Relaxed structures: MgZnSn4O10

The amount of N in MgZnSn4O10 was varied, by putting it in place of one O atom (next to 3 Sn and 1 Zn) in cells of 32 and 16 atoms. In each cell the atoms and the lattice relaxed.

MgZnSn4O10 (Amm2), relaxed in r2SCAN (VASP):
{"group": "Amm2", "cell": {"a": 10.255, "b": 3.945, "c": 10.341}, "sites": [["Mg", "2b", 0.5, 0, 0.1871], ["O", "2a", 0, 0, 0.2243], ["O", "2b", 0.5, 0, 0.7735], ["O", "4c", 0.1364, 0, 0.9483], ["O", "4c", 0.1901, 0, 0.6929], ["O", "4c", 0.3153, 0, 0.306], ["O", "4c", 0.3655, 0, 0.0516], ["Sn", "4c", 0.1841, 0, 0.1363], ["Sn", "4c", 0.3178, 0, 0.8643], ["Zn", "2a", 0, 0, 0.8162]]}

MgZnSn4O10 (Amm2), relaxed in PBEsol (VASP):
{"group": "Amm2", "cell": {"a": 10.251, "b": 3.953, "c": 10.379}, "sites": [["Mg", "2b", 0.5, 0, 0.1877], ["O", "2a", 0, 0, 0.2253], ["O", "2b", 0.5, 0, 0.7733], ["O", "4c", 0.1358, 0, 0.9483], ["O", "4c", 0.1887, 0, 0.6943], ["O", "4c", 0.3159, 0, 0.3045], ["O", "4c", 0.3656, 0, 0.0514], ["Sn", "4c", 0.1839, 0, 0.136], ["Sn", "4c", 0.3174, 0, 0.8645], ["Zn", "2a", 0, 0, 0.8155]]}

N substituting for O (next to 3 Sn and 1 Zn) in MgZnSn4O10 (Amm2), 5% N, spin-polarized, relaxed in r2SCAN (VASP):
32
Lattice="0.0128 1.9813 5.1685 0.0109 -5.943 5.1681 10.2807 0.0024 0.0244" pbc="T T T"
O 3.754 0.036 0.563
O 6.527 0.021 0.575
Sn 1.9 0.001 1.447
Sn 8.411 0.037 1.426
N 8.23 -1.986 1.913
O 2.006 -1.983 2.005
Mg 5.141 0.023 1.964
O 0.013 -0.06 2.349
O 5.131 -1.963 2.816
O 3.227 0.007 3.2
O 7.05 0.04 3.215
Zn 0.063 -1.995 3.287
Sn 7.011 -1.993 3.73
Sn 3.291 -1.985 3.773
O 8.89 -2.07 4.584
O 1.435 -1.983 4.655
O 3.784 -2.014 5.712
O 6.548 -2.011 5.677
Sn 8.422 -2.013 6.545
Sn 1.93 -1.981 6.598
Mg 5.176 -2.008 7.107
O 1.911 -3.958 7.203
O 8.417 -3.951 7.187
O 0.029 -1.919 7.471
O 5.133 -3.978 8.019
O 3.259 -1.988 8.347
O 6.984 -2.017 8.32
Zn 0.028 -3.938 8.454
Sn 3.278 -3.958 8.964
Sn 7.017 -3.947 8.969
O 1.419 -3.963 9.84
O 8.892 -3.855 9.81

N substituting for O (next to 3 Sn and 1 Zn) in MgZnSn4O10 (Amm2), 5% N, spin-polarized, relaxed in PBEsol (VASP):
32
Lattice="-0.0151 1.9864 5.1827 -0.0154 -5.9582 5.1823 10.2404 0.0004 -0.0301" pbc="T T T"
O 3.749 0.004 0.516
O 6.495 -0.041 0.531
Sn 1.891 0.004 1.403
Sn 8.369 0.006 1.394
Mg 5.117 0.001 1.944
O 1.911 -1.988 1.982
N 8.392 -1.985 2.044
O 0.029 0.032 2.372
O 5.101 -1.982 2.801
O 3.217 -0.002 3.148
Zn 10.184 -1.99 3.238
O 6.977 0.026 3.163
Sn 3.233 -1.988 3.738
Sn 6.99 -1.986 3.731
O 8.847 -2.068 4.648
O 1.358 -1.982 4.607
O 3.713 -1.986 5.682
O 6.487 -1.955 5.676
Sn 1.861 -1.988 6.573
Sn 8.341 -1.99 6.596
Mg 5.097 -1.987 7.107
O 1.932 -3.968 7.165
O 8.292 -3.971 7.175
O 0.014 -2.015 7.546
O 5.074 -3.976 7.985
O 3.207 -1.982 8.319
O 6.921 -2.01 8.322
Zn 10.209 -3.965 8.435
Sn 3.222 -3.969 8.941
Sn 6.946 -3.971 8.95
O 1.366 -3.975 9.821
O 8.814 -3.894 9.805

N substituting for O (next to 3 Sn and 1 Zn) in MgZnSn4O10 (Amm2), 10% N, spin-polarized, relaxed in r2SCAN (VASP):
16
Lattice="0 3.9806 0 -0.0251 1.9903 -5.1603 -10.3095 0 -0.05" pbc="T T T"
O -3.767 1.99 -4.661
O -6.549 1.99 -4.638
Sn -1.873 1.99 -3.821
Sn -8.397 1.99 -3.746
N -2.028 3.981 -3.254
Mg -5.148 1.99 -3.243
O -8.377 3.981 -3.169
O -10.298 1.99 -2.873
O -5.209 3.981 -2.387
O -7.091 1.99 -1.998
O -3.359 1.99 -1.994
Zn -10.248 3.981 -1.915
Sn -3.316 3.981 -1.459
Sn -7.03 3.981 -1.415
O -1.412 3.981 -0.634
O -8.885 3.981 -0.525

N substituting for O (next to 3 Sn and 1 Zn) in MgZnSn4O10 (Amm2), 10% N, spin-polarized, relaxed in PBEsol (VASP):
16
Lattice="0 3.9872 0 0.0362 1.9936 -5.1772 -10.2378 0 0.0718" pbc="T T T"
O -6.472 1.994 -4.635
O -3.706 1.994 -4.619
Sn -8.321 1.994 -3.735
Sn -1.844 1.994 -3.704
Mg -5.101 1.994 -3.195
O -8.268 3.987 -3.172
N -1.812 3.987 -3.066
O -10.141 1.994 -2.714
O -5.132 3.987 -2.348
O -6.997 1.994 -1.993
O -3.302 1.994 -1.96
Zn -0.045 3.987 -1.898
Sn -6.986 3.987 -1.404
Sn -3.249 3.987 -1.39
O -8.858 3.987 -0.525
O -1.381 3.987 -0.485
